Crystal record: RbCu2Cl2I (P21/m)

This crystal was derived from CsCu2Cl2I (P21/m) by replacing Cs by Rb.

The geometry is from r2SCAN (VASP, 500 eV cutoff) under symmetry constraints. Single-point runs followed with the hybrid HSE06 (VASP). Values from PBEsol (GPAW) and the machine-learned potential SevenNet-l3i5 follow a separate relaxation.

Computing times, on virtual CPUs of a shared Intel Xeon server
Method | k-points | One run
r2SCAN (VASP) | 4×5×3 | not given
r2SCAN (GPAW) | 4×5×3 | 4.9 min on 8 CPUs
PBEsol (GPAW) | 4×5×3 | 4.7 min on 2 CPUs
mBEEF (VASP) | 4×5×3 | not given
r2SCAN+rVV10 (VASP) | 4×5×3 | not given
r2SCAN0 (VASP) | 2×3×2 | not given
HSE06 (VASP) | 2×3×2 | not given
SevenNet-l3i5 | n/a | under 1 s on 1 CPU
One run is the wall time to compute the 12-atom cell from scratch, at fixed geometry with those k-points, plus any analysis of its bands, orbitals and charges, which differs between methods.

Spin-orbit coupling is left out of the properties listed below, though the crystal holds I. The formation energy's elemental references include the I2 molecule.

data_RbCu2Cl2I
_symmetry_space_group_name_H-M 'P21/m'
_symmetry_Int_Tables_number 11
_cell_length_a 7.472
_cell_length_b 5.316
_cell_length_c 8.728
_cell_angle_alpha 90
_cell_angle_beta 111.14
_cell_angle_gamma 90
loop_
_atom_site_label
_atom_site_fract_x
_atom_site_fract_y
_atom_site_fract_z
Cl1 0.8872 0.25 0.2746
Cl2 0.3819 0.25 0.6222
Cu1 0.3899 0.0014 0.8496
I1 0.2828 0.25 0.0695
Rb1 0.1742 0.75 0.3726

Rb has 6 Cl at 3.27 to 3.43 Å.

At 0 K, SevenNet-l3i5 finds no imaginary vibration in a supercell of 48 atoms.

Property | r2SCAN | HSE06 | PBEsol | SevenNet-l3i5
Band gap (eV) | 2.45 | 3.48 | 2.01 | n/a
Formation energy (eV/atom) | −1.073 | n/a | −0.943 | −0.921
Volume per atom (Å³) | 26.95 | n/a | 26.14 | 28.95
Bulk modulus (GPa) | n/a | n/a | n/a | 12
Harmonic-mean electron mass (m_e) | 0.409 | n/a | 0.365 | n/a

In r2SCAN the gap is direct; the valence edge is mainly Cu d. r2SCAN0 typically makes a semiconductor's gap 0.7 eV too wide. The hybrid r2SCAN0 in the program VASP disagrees on the band gap, giving 4.45 eV.